Relaxed structures: NbW2C2N

One point defect at a time was put into NbW2C2N: W vacancy (next to 3 C and 3 N); C interstitial; N interstitial. The perfect cell has 24 atoms. Its lattice was held, and the atoms relaxed.

A neutral W vacancy (next to 3 C and 3 N) in NbW2C2N (P3m1), 24-atom cell, relaxed in LDA (VASP):
{"group": "P3m1", "cell": {"a": 5.805, "c": 8.499}, "sites": [["C", "1b", "1/3", "2/3", 0.1722], ["C", "1b", "1/3", "2/3", 0.5067], ["C", "3d", 0.331, 0.1655, 0.1732], ["C", "3d", 0.3474, 0.1737, 0.499], ["N", "1b", "1/3", "2/3", 0.8209], ["N", "3d", 0.354, 0.177, 0.8331], ["Nb", "1a", 0, 0, 0.9834], ["Nb", "3d", 0.5012, 0.0024, 0], ["W", "1a", 0, 0, 0.3426], ["W", "3d", 0.5004, 0.0008, 0.3342], ["W", "3d", 0.5043, 0.0085, 0.6638]]}

A neutral C interstitial in NbW2C2N (P3m1), 24-atom cell, relaxed in LDA (VASP) (doubtful: the result may have an error that comes from the set-up or the analysis):
{"group": "P3m1", "cell": {"a": 5.805, "c": 8.499}, "sites": [["C", "1b", "1/3", "2/3", 0.1649], ["C", "1b", "1/3", "2/3", 0.4994], ["C", "1c", "2/3", "1/3", 0.1642], ["C", "3d", 0.3321, 0.166, 0.4966], ["C", "3d", 0.3375, 0.1688, 0.1647], ["N", "1b", "1/3", "2/3", 0.8189], ["N", "3d", 0.3318, 0.1659, 0.8178], ["Nb", "1a", 0, 0, 0.9914], ["Nb", "3d", 0.0063, 0.5032, 0.9894], ["W", "1a", 0, 0, 0.3295], ["W", "1a", 0, 0, 0.6575], ["W", "3d", 0.0103, 0.5052, 0.3318], ["W", "3d", 0.5002, 0.0003, 0.658]]}

A neutral N interstitial in NbW2C2N (P3m1), 24-atom cell, relaxed in LDA (VASP):
{"group": "P3m1", "cell": {"a": 5.805, "c": 8.499}, "sites": [["C", "1a", 0, 0, 0.228], ["C", "1a", 0, 0, 0.5016], ["C", "3d", 0.0075, 0.5037, 0.1671], ["C", "3d", 0.5021, 0.0043, 0.5001], ["N", "1a", 0, 0, 0.08], ["N", "1a", 0, 0, 0.8108], ["N", "3d", 0.5008, 0.0016, 0.8179], ["Nb", "1c", "2/3", "1/3", 0.9957], ["Nb", "3d", 0.1726, 0.3452, 0.9846], ["W", "1c", "2/3", "1/3", 0.3279], ["W", "1c", "2/3", "1/3", 0.6595], ["W", "3d", 0.1663, 0.3326, 0.6581], ["W", "3d", 0.1726, 0.3452, 0.3378]]}
